Relaxed structures: Cd5ZnO6

One point defect at a time was put into Cd5ZnO6: O vacancy (site 1 of 3); Zn-on-Cd antisite (site 2 of 3). The perfect cell has 36 atoms. Its lattice was held, and the atoms relaxed.

A neutral O vacancy (site 1 of 3) in Cd5ZnO6 (P-3m1), 36-atom cell, relaxed in PBEsol (Quantum ESPRESSO):
{"group": "P31m", "cell": {"a": 5.66, "c": 16.131}, "sites": [["Cd", "1a", 0, 0, 0.171], ["Cd", "1a", 0, 0, 0.6574], ["Cd", "2b", "1/3", "2/3", 0.1711], ["Cd", "2b", "1/3", "2/3", 0.6573], ["Cd", "3c", 0, 0.3242, 0.8301], ["Cd", "3c", 0, 0.3334, 0.3428], ["Cd", "3c", 0, 0.6758, 0.9983], ["O", "1a", 0, 0, 0.4305], ["O", "2b", "1/3", "2/3", 0.4306], ["O", "2b", "1/3", "2/3", 0.9142], ["O", "3c", 0, 0.3329, 0.5709], ["O", "3c", 0, 0.3365, 0.0833], ["O", "3c", 0, 0.6635, 0.7451], ["O", "3c", 0, 0.667, 0.2563], ["Zn", "3c", 0, 0.6668, 0.5]]}

A neutral Zn-on-Cd antisite (site 2 of 3) in Cd5ZnO6 (P-3m1), 36-atom cell, relaxed in PBEsol (Quantum ESPRESSO):
{"group": "P-31m", "cell": {"a": 5.66, "c": 16.131}, "sites": [["Cd", "2c", "1/3", "2/3", 0], ["Cd", "6k", 0, 0.3329, 0.168], ["Cd", "6k", 0, 0.3337, 0.6587], ["O", "2e", 0, 0, 0.2569], ["O", "4h", "1/3", "2/3", 0.2536], ["O", "6k", 0, 0.3147, 0.9196], ["O", "6k", 0, 0.3339, 0.4295], ["Zn", "1a", 0, 0, 0], ["Zn", "1b", 0, 0, 0.5], ["Zn", "2d", "1/3", "2/3", 0.5]]}
